Relaxed structures: NbC

Films of NbC with (001) faces were cut to different thicknesses. Each has the bulk's composition, and bare surfaces. The in-plane lattice was held at the bulk's, and all atoms relaxed.

The (001) surface of NbC (Fm-3m), 6.7 Å film, relaxed in PBE (Quantum ESPRESSO):
6
Lattice="3.1728 0 0 0 3.1728 0 0 0 17.4829" pbc="T T F"
C 0 0 6.429
Nb 1.586 1.586 6.649
Nb 0 0 8.741
C 1.586 1.586 8.741
Nb 1.586 1.586 10.834
C 0 0 11.054
